Relaxed structures: InAlN2

In InAlN2, one N atom in 18 (site 4 of 6) was replaced by C, O or Si. All runs used one cell of 36 atoms, in which the atoms and the lattice relaxed.

InAlN2 (Cm), relaxed in PBEsol:
{"group": "Cm", "cell": {"a": 12.175, "b": 3.303, "c": 7.919, "beta": 104.84}, "sites": [["Al", "2a", 0.1128, 0.5, 0.7196], ["Al", "2a", 0.2202, 0, 0.4569], ["Al", "2a", 0.3896, 0.5, 0.7682], ["In", "2a", 0.0577, 0.5, 0.1065], ["In", "2a", 0.2808, 0, 0.0485], ["In", "2a", 0.4428, 0.5, 0.402], ["N", "2a", 0.0239, 0, 0.6746], ["N", "2a", 0.0805, 0, 0.2821], ["N", "2a", 0.178, 0.5, 0.958], ["N", "2a", 0.2375, 0.5, 0.5982], ["N", "2a", 0.3324, 0, 0.3283], ["N", "2a", 0.4038, 0, 0.8971]]}

C substituting for N (site 4 of 6) in InAlN2 (Cm), 1 in 18, spin-polarized, relaxed in PBEsol:
36
Lattice="-6.1196 -4.9843 0.0149 6.1196 -4.9843 -0.0149 -1.993 0 7.6328" pbc="T T T"
In 3.333 -6.646 0.351
In -2.789 -4.989 0.377
In 3.331 -3.319 0.362
In 0.485 -8.304 0.81
In 0.485 -4.987 0.81
In 0.484 -1.661 0.815
N 0.415 -3.328 2.15
N 0.417 -6.646 2.166
N -5.705 -4.979 2.164
N 3.406 -6.646 2.5
N -2.71 -4.98 2.509
N 3.409 -3.328 2.494
In -1.532 -6.646 3.061
In 4.607 -4.986 3.058
In -1.512 -3.321 3.073
Al 1.777 -6.646 3.508
Al -4.339 -4.988 3.491
Al 1.781 -3.319 3.476
N -4.442 -6.646 4.561
N 1.758 -4.958 4.558
N -4.362 -3.349 4.573
C -1 -6.646 5.15
N -7.161 -5.008 5.169
N -1.041 -3.299 5.154
Al -0.008 -8.357 5.475
Al -0.008 -4.934 5.475
Al -0.064 -1.661 5.486
Al -2.938 -6.646 5.84
Al 3.257 -4.979 5.852
Al -2.862 -3.328 5.867
N -2.968 -1.661 6.849
N -2.977 -8.304 6.855
N -2.977 -4.988 6.855
N -5.852 -6.646 7.329
N 0.27 -4.978 7.319
N -5.85 -3.329 7.334

O substituting for N (site 4 of 6) in InAlN2 (Cm), 1 in 18, relaxed in PBEsol:
36
Lattice="-6.1071 -4.9593 0.0322 6.1071 -4.9593 -0.0322 -2.0106 0 7.6824" pbc="T T T"
In 3.356 -6.612 0.367
In -2.766 -4.948 0.397
In 3.341 -3.318 0.365
In 0.486 -8.262 0.815
In 0.486 -4.962 0.815
In 0.503 -1.653 0.801
N 0.415 -6.612 2.185
N -5.679 -4.962 2.186
N 0.428 -3.304 2.153
N 3.392 -6.612 2.518
N 3.394 -3.314 2.532
N -2.713 -4.952 2.565
In -1.517 -6.612 3.028
In 4.618 -4.967 3.042
In -1.489 -3.299 3.074
Al 1.776 -6.612 3.501
Al -4.345 -4.956 3.529
Al 1.762 -3.309 3.497
N -4.423 -6.612 4.61
N 1.673 -4.965 4.589
N -4.434 -3.3 4.621
O -1.063 -6.612 5.215
N -7.173 -4.954 5.209
N -1.066 -3.311 5.177
Al -0.041 -8.319 5.535
Al -0.041 -4.906 5.535
Al -0.077 -1.653 5.524
Al -2.974 -6.612 5.925
Al 3.217 -4.962 5.867
Al -2.89 -3.303 5.9
N -2.97 -8.26 6.868
N -2.97 -4.965 6.868
N -2.973 -1.653 6.881
N 0.241 -4.975 7.348
N -5.839 -6.612 7.376
N -5.866 -3.291 7.38
